Relaxed structures: Co3CdN

In Co3CdN, one N atom in 7 was replaced by C or O. All runs used one cell of 35 atoms, in which the atoms and the lattice relaxed.

Co3CdN (Pm-3m), spin-polarized, relaxed in r2SCAN:
{"group": "Pm-3m", "cell": {"a": 3.821}, "sites": [["Cd", "1a", 0, 0, 0], ["Co", "3c", 0, 0.5, 0.5], ["N", "1b", 0.5, 0.5, 0.5]]}

C substituting for N in Co3CdN (Pm-3m), 1 in 7, spin-polarized, relaxed in r2SCAN:
{"group": "R-3", "cell": {"a": 14.333, "c": 6.642}, "sites": [["C", "3b", 0, 0, 0.5], ["Cd", "3a", 0, 0, 0], ["Cd", "18f", 0.0481, 0.2392, 0.6671], ["Co", "9e", 0, 0.5, 0], ["Co", "18f", 0.0241, 0.1196, 0.3324], ["Co", "18f", 0.0252, 0.6201, 0.335], ["Co", "18f", 0.0708, 0.8572, 0.0004], ["N", "18f", 0.0486, 0.2405, 0.1628]]}

C substituting for N in Co3CdN (Pm-3m), 1 in 7, spin-polarized, relaxed in PBEsol:
{"group": "R-3", "cell": {"a": 14.157, "c": 6.554}, "sites": [["C", "3b", 0, 0, 0.5], ["Cd", "3a", 0, 0, 0], ["Cd", "18f", 0.0476, 0.2377, 0.6664], ["Co", "9e", 0, 0.5, 0], ["Co", "18f", 0.0241, 0.1195, 0.3327], ["Co", "18f", 0.0242, 0.6192, 0.3336], ["Co", "18f", 0.0712, 0.8571, 0], ["N", "18f", 0.0482, 0.2391, 0.1648]]}

O substituting for N in Co3CdN (Pm-3m), 1 in 7, spin-polarized, relaxed in r2SCAN (doubtful: the cells may differ in a second way, such as a distortion that only some of them made, so their differences needn't come from the stated change):
{"group": "R-3", "cell": {"a": 14.475, "c": 6.558}, "sites": [["Cd", "3a", 0, 0, 0], ["Cd", "18f", 0.0478, 0.2387, 0.6672], ["Co", "9e", 0, 0.5, 0], ["Co", "18f", 0.0239, 0.6189, 0.3326], ["Co", "18f", 0.0244, 0.122, 0.3297], ["Co", "18f", 0.0711, 0.8574, 0.0001], ["N", "18f", 0.0476, 0.2385, 0.1666], ["O", "3b", 0, 0, 0.5]]}

O substituting for N in Co3CdN (Pm-3m), 1 in 7, spin-polarized, relaxed in PBEsol:
{"group": "R-3", "cell": {"a": 14.181, "c": 6.564}, "sites": [["Cd", "3a", 0, 0, 0], ["Cd", "18f", 0.0477, 0.2381, 0.6668], ["Co", "9e", 0, 0.5, 0], ["Co", "18f", 0.0238, 0.6193, 0.3333], ["Co", "18f", 0.0244, 0.1218, 0.3294], ["Co", "18f", 0.0715, 0.857, 0.0001], ["N", "18f", 0.0478, 0.2383, 0.1665], ["O", "3b", 0, 0, 0.5]]}
